Computed properties of C2H8CdI2N4Te2 (P21/c)

This crystal was built from C2H8CdI2N4S2 (P21/c) by replacing S by Te.

HSE06+D3: hybrid DFT (VASP), gave the structure
r2SCAN+D3(BJ): meta-GGA DFT (our DFT code), relaxed for itself

Computing times, on virtual CPUs of a shared AMD EPYC server
Method | k-points | One run
HSE06+D3 (VASP) | 2×2×2 | not given
r2SCAN+D3(BJ) (our DFT code) | 2×3×2 | 69 s on 8 CPUs
r2SCAN+rVV10 (VASP) | 2×3×2 | not given
DD-RSH-CAM (our DFT code) | 1×2×1 | 58 s on 6 CPUs
One run is the wall time to compute the 76-atom cell from scratch, at fixed geometry with those k-points, plus any analysis of its bands, orbitals and charges, which differs between methods. One run of DD-RSH-CAM (our DFT code) leaves out the run for its permittivity. Semilocal runs correct the energies, forces and stresses of HSE06+D3 (VASP) for a coarse k-mesh, and a single run's time leaves them out.

Spin-orbit coupling is left out of the properties listed below, though the crystal holds I and Te. The formation energy's elemental references include diamond-cubic C and the I2 molecule. HSE06+D3 (VASP): In tests on layered crystals, this functional mostly had a layer's own lattice within 1%, but put the layers 2 to 3% too far apart. The HSE06+D3 k-mesh is coarse, which can put its gap about 0.05 eV off.

The crystal is monoclinic, P21/c (No. 14), with a = 10.834 Å, b = 8.060 Å, c = 16.078 Å, β = 92.8°. Its sites are H 4e (0.7066, 0.381, 0.0902), 4e (0.6887, 0.436, 0.1931), 4e (0.8994, 0.374, 0.0372), 4e (0.0292, 0.416, 0.1013), 4e (0.3387, 0.307, 0.2861), 4e (0.1885, 0.375, 0.2968), 4e (0.4646, 0.257, 0.4118), 4e (0.3967, 0.221, 0.0060); C 4e (0.1339, 0.931, 0.3423), 4e (0.2834, 0.331, 0.4056); N 4e (0.7454, 0.412, 0.1468), 4e (0.0633, 0.904, 0.4056), 4e (0.2706, 0.341, 0.3242), 4e (0.3880, 0.283, 0.4432); Te 4e (0.0474, 0.001, 0.2280), 4e (0.1279, 0.387, 0.4754); Cd 4e (0.2368, 0.954, 0.1167); I 4e (0.2899, 0.617, 0.0885), 4e (0.4537, 0.116, 0.1766).

At 0 K, rVV10 in our DFT code finds no imaginary vibration at the zone centre.

Band gap (eV): HSE06+D3 gives 3.29, r2SCAN+D3(BJ) gives 2.63
Formation energy (eV/atom): r2SCAN+D3(BJ) gives −0.287
Volume per atom (Å³): HSE06+D3 gives 18.45, r2SCAN+D3(BJ) gives 17.90

In HSE06+D3 the gap is nearly direct; the valence edge is mainly Te p. The hybrid DD-RSH-CAM in our DFT code disagrees on the band gap, giving 4.20 eV.